Trigonal Pb3Ta3C4Ge2 from first principles

This crystal was derived from Sn3Si3C4Ge2 (P3m1; itself made from SiC by substitution) by replacing Si by Ta, then replacing Sn by Pb.

How was it computed?
Structure relaxed by rev-vdW-DF2 in the program VASP.

Computing times, on virtual CPUs of a shared server
Method | k-points | One run
rev-vdW-DF2 (VASP) | 10×10×2 | not given
r2SCAN (GPAW) | 10×10×2 | 14 min on 8 CPUs
One run is the wall time to compute the 12-atom cell from scratch, at fixed geometry with those k-points, plus any analysis of its bands, orbitals and charges, which differs between methods.

A machine-learned potential finds that this structure, once disturbed, distorts and gains at least 154 meV per atom. The density of states is a broadened average over interpolated bands, and can be 20% or more from the value at the Fermi level itself. The formation energy's elemental references include diamond-cubic C.

What does the calculation predict?
Method | Formation energy (eV/atom) | Volume per atom (Å³) | Density of states within 0.4 eV of E_F (states/eV per atom)
rev-vdW-DF2 | 0.689 | 19.73 | 0.45

It has no band gap in rev-vdW-DF2.

What is known of its stability?
In rev-vdW-DF2 it is unstable against its elements.

Where are the atoms?
The crystal is trigonal (P3m1). Its primitive cell in fractional coordinates:
a, b, c = 3.44, 3.44, 23.096 Å; α, β, γ = 90°, 90°, 120°
C 0 0 0.0129
C 0.3333 0.6667 0.1258
C 0 0 0.5288
C 0.6667 0.3333 0.8346
Ta 0 0 0.0986
Ta 0 0 0.6132
Ta 0.3333 0.6667 0.8115
Ge 0.6667 0.3333 0.3512
Ge 0.3333 0.6667 0.6982
Pb 0.3333 0.6667 0.2339
Pb 0.6667 0.3333 0.4776
Pb 0.6667 0.3333 0.9636